Magnetic moments of CaVFeO4 (Pnma)

The starting structure is that of CaFe2O4 (Pnma), with the Fe on one of its sites replaced by V.

Method
VASP relaxed the atoms and the lattice in PBE+U, with PBE PAW potentials (O, Ca_pv, V_pv, Fe_pv), a 520 eV cutoff, Gaussian smearing of 0.05 eV, U = 3.25 eV on V d, U = 5.3 eV on Fe d and 3×8×2 k-points along the computed cell's own vectors. r2SCAN was run once at that geometry, with no U, from the same starting spins. The spins are collinear and spin–orbit coupling is left out, so no moment has an orbital part. An atom's moment is the part within a sphere round it, so the atoms' moments needn't add up to the cell's. In a test, such moments on V to Ni lay typically 0.2 to 0.4 μB from measured ordered moments. In a test, a search of spin orders like the one below ended with antiparallel spins for three in four known antiferromagnets, and with parallel ones for seven in eight ferromagnets.

Computing times, on virtual CPUs of a shared server
Method | k-points | Work | Runs | Total CPU time
PBE+U (VASP) | 3×8×2 | 1 cell of 28 atoms, relaxed | 8 | 14 h
r2SCAN (VASP) | 3×8×2 | 1 cell of 28 atoms, fixed geometry | 1 | 4.5 h
A total includes any relaxation, mostly from another method's geometry, and further runs for band edges, spin states, other properties or references, whose cells and meshes can differ.

The PBE+U formation energy is against the pure elements, each relaxed by the same method but with no U on V or Fe. It includes the fitted corrections of Wang et al. (2021) that the Materials Project uses: −0.687 eV for each O, −1.700 eV for each V and −2.256 eV for each Fe. In a test on known compounds, such values lay typically 0.05 eV per atom from measured enthalpies, and over 0.18 in one case of ten. It doesn't show whether the crystal is stable against other compounds.

Structure
The crystal is orthorhombic (Pnma). Its 28-atom cell in extended XYZ format, in Å:
28
Lattice="9.3029 0 0 0 3.064 0 0 0 10.8276" pbc="T T T"
O 3.882 0.766 6.198
O 5.421 2.298 4.63
O 8.534 0.766 10.044
O 0.769 2.298 0.784
O 4.904 0.766 2.354
O 4.399 2.298 8.473
O 0.253 0.766 3.06
O 9.05 2.298 7.768
O 1.097 0.766 5.693
O 8.206 2.298 5.134
O 5.749 0.766 10.548
O 3.554 2.298 0.279
O 2.734 2.298 3.634
O 6.569 0.766 7.193
O 1.917 0.766 9.048
O 7.386 2.298 1.779
Ca 6.912 2.298 9.159
Ca 2.391 0.766 1.669
Ca 2.26 2.298 7.083
Ca 7.043 0.766 3.745
V 8.537 0.766 6.547
V 5.417 2.298 1.133
V 3.886 0.766 9.695
V 0.766 2.298 4.281
Fe 0.605 2.298 9.606
Fe 8.698 0.766 1.221
Fe 5.257 2.298 6.635
Fe 4.046 0.766 4.192

Spin moments in μB, in the same order of atoms:
PBE+U: −0.07 0.07 −0.07 0.07 0.08 −0.08 0.08 −0.08 −0.01 0.01 −0.01 0.01 0.16 −0.16 −0.16 0.16 −0.01 0.01 −0.01 0.01 1.83 −1.83 1.83 −1.83 −4.26 4.26 −4.26 4.26
r2SCAN: −0.08 0.08 −0.08 0.08 0.12 −0.11 0.12 −0.11 0.00 0.01 0.00 0.01 0.19 −0.19 −0.19 0.19 0.00 0.00 0.00 0.00 1.71 −1.72 1.71 −1.72 −4.04 4.03 −4.04 4.03

Results
Property | Method and value
Net spin moment of the 28-atom cell | PBE+U gives 0.00 μB, r2SCAN gives 0.01 μB
Formation energy | PBE+U gives −2.511 eV/atom
Volume | PBE+U gives 11.02 Å³ per atom

In PBE+U the state given has antiparallel spins that cancel, and a gap at the computed k-points. Its spins started with sizes of 3 μB on V and 5 μB on Fe. The crystal was first relaxed from a start with parallel spins, and two other patterns of signs were then tried at that geometry. The lower lay 212 meV per atom of Fe or V below the first state, so it was relaxed in its turn and is the one given. The first had parallel spins, with a net moment of 28.00 μB for this cell. An order that wasn't tried may lie lower. The relaxation kept the symmetry of the atoms and their starting spins. Any distortions of under 0.02 Å were then averaged out.